Relaxed structures: TiVCr2N4

In TiVCr2N4 at 4.5 GPa, every V atom was replaced by Al, Nb, Mo or Ta. Each began in the structure of TiVCr2N4, and the atoms and the lattice relaxed at 4.5 GPa within its symmetry.

TiVCr2N4 (Pmm2), at 4.5 GPa, spin-polarized, relaxed in r2SCAN (VASP):
{"group": "Pmm2", "cell": {"a": 2.949, "b": 4.181, "c": 5.871}, "sites": [["Cr", "1a", 0, 0, 0.5031], ["Cr", "1d", 0.5, 0.5, 0.7469], ["N", "1b", 0, 0.5, 0.5007], ["N", "1b", 0, 0.5, 0.9963], ["N", "1c", 0.5, 0, 0.2565], ["N", "1c", 0.5, 0, 0.748], ["Ti", "1a", 0, 0, 0.0046], ["V", "1d", 0.5, 0.5, 0.2439]]}

TiAlCr2N4 (Pmm2), at 4.5 GPa, spin-polarized, relaxed in r2SCAN (VASP):
{"group": "Pmm2", "cell": {"a": 2.933, "b": 4.142, "c": 5.818}, "sites": [["Al", "1d", 0.5, 0.5, 0.2594], ["Cr", "1a", 0, 0, 0.4966], ["Cr", "1d", 0.5, 0.5, 0.7568], ["N", "1b", 0, 0.5, 0.0139], ["N", "1b", 0, 0.5, 0.4936], ["N", "1c", 0.5, 0, 0.2492], ["N", "1c", 0.5, 0, 0.7403], ["Ti", "1a", 0, 0, 0.9903]]}

TiAlCr2N4 (Pmm2), at 4.5 GPa, spin-polarized, relaxed in PBEsol (VASP):
{"group": "Pmm2", "cell": {"a": 2.92, "b": 4.082, "c": 5.753}, "sites": [["Al", "1d", 0.5, 0.5, 0.2601], ["Cr", "1a", 0, 0, 0.499], ["Cr", "1d", 0.5, 0.5, 0.7608], ["N", "1b", 0, 0.5, 0.0129], ["N", "1b", 0, 0.5, 0.4975], ["N", "1c", 0.5, 0, 0.25], ["N", "1c", 0.5, 0, 0.7352], ["Ti", "1a", 0, 0, 0.9846]]}

TiNbCr2N4 (Pmm2), at 4.5 GPa, spin-polarized, relaxed in r2SCAN (VASP):
{"group": "Pmm2", "cell": {"a": 3.0, "b": 4.248, "c": 5.929}, "sites": [["Cr", "1a", 0, 0, 0.4998], ["Cr", "1d", 0.5, 0.5, 0.7549], ["N", "1b", 0, 0.5, 0.5203], ["N", "1b", 0, 0.5, 0.9933], ["N", "1c", 0.5, 0, 0.2482], ["N", "1c", 0.5, 0, 0.7388], ["Nb", "1d", 0.5, 0.5, 0.2598], ["Ti", "1a", 0, 0, 0.9849]]}

TiNbCr2N4 (Pmm2), at 4.5 GPa, spin-polarized, relaxed in PBEsol (VASP):
{"group": "Pmm2", "cell": {"a": 2.996, "b": 4.164, "c": 5.783}, "sites": [["Cr", "1a", 0, 0, 0.4943], ["Cr", "1d", 0.5, 0.5, 0.7629], ["N", "1b", 0, 0.5, 0.5296], ["N", "1b", 0, 0.5, 0.9976], ["N", "1c", 0.5, 0, 0.243], ["N", "1c", 0.5, 0, 0.7296], ["Nb", "1d", 0.5, 0.5, 0.2674], ["Ti", "1a", 0, 0, 0.9756]]}

TiMoCr2N4 (Pmm2), at 4.5 GPa, spin-polarized, relaxed in r2SCAN (VASP):
{"group": "Pmm2", "cell": {"a": 2.963, "b": 4.188, "c": 6.018}, "sites": [["Cr", "1a", 0, 0, 0.5126], ["Cr", "1d", 0.5, 0.5, 0.7425], ["Mo", "1d", 0.5, 0.5, 0.2364], ["N", "1b", 0, 0.5, 0.5067], ["N", "1b", 0, 0.5, 0.9777], ["N", "1c", 0.5, 0, 0.2642], ["N", "1c", 0.5, 0, 0.7492], ["Ti", "1a", 0, 0, 0.0107]]}

TiMoCr2N4 (Pmm2), at 4.5 GPa, spin-polarized, relaxed in PBEsol (VASP):
{"group": "Pmm2", "cell": {"a": 2.945, "b": 4.107, "c": 5.838}, "sites": [["Cr", "1a", 0, 0, 0.4841], ["Cr", "1d", 0.5, 0.5, 0.7706], ["Mo", "1d", 0.5, 0.5, 0.2764], ["N", "1b", 0, 0.5, 0.0027], ["N", "1b", 0, 0.5, 0.5327], ["N", "1c", 0.5, 0, 0.2374], ["N", "1c", 0.5, 0, 0.7244], ["Ti", "1a", 0, 0, 0.9717]]}

TiTaCr2N4 (Pmm2), at 4.5 GPa, spin-polarized, relaxed in r2SCAN (VASP) (doubtful):
{"group": "Pmm2", "cell": {"a": 3.009, "b": 4.249, "c": 5.915}, "sites": [["Cr", "1a", 0, 0, 0.503], ["Cr", "1d", 0.5, 0.5, 0.7568], ["N", "1b", 0, 0.5, 0.5155], ["N", "1b", 0, 0.5, 0.9975], ["N", "1c", 0.5, 0, 0.2491], ["N", "1c", 0.5, 0, 0.7377], ["Ta", "1d", 0.5, 0.5, 0.259], ["Ti", "1a", 0, 0, 0.9814]]}

TiTaCr2N4 (Pmm2), at 4.5 GPa, spin-polarized, relaxed in PBEsol (VASP):
{"group": "Pmm2", "cell": {"a": 3.003, "b": 4.166, "c": 5.78}, "sites": [["Cr", "1a", 0, 0, 0.4972], ["Cr", "1d", 0.5, 0.5, 0.7659], ["N", "1b", 0, 0.5, 0.0001], ["N", "1b", 0, 0.5, 0.5263], ["N", "1c", 0.5, 0, 0.243], ["N", "1c", 0.5, 0, 0.729], ["Ta", "1d", 0.5, 0.5, 0.2662], ["Ti", "1a", 0, 0, 0.9724]]}
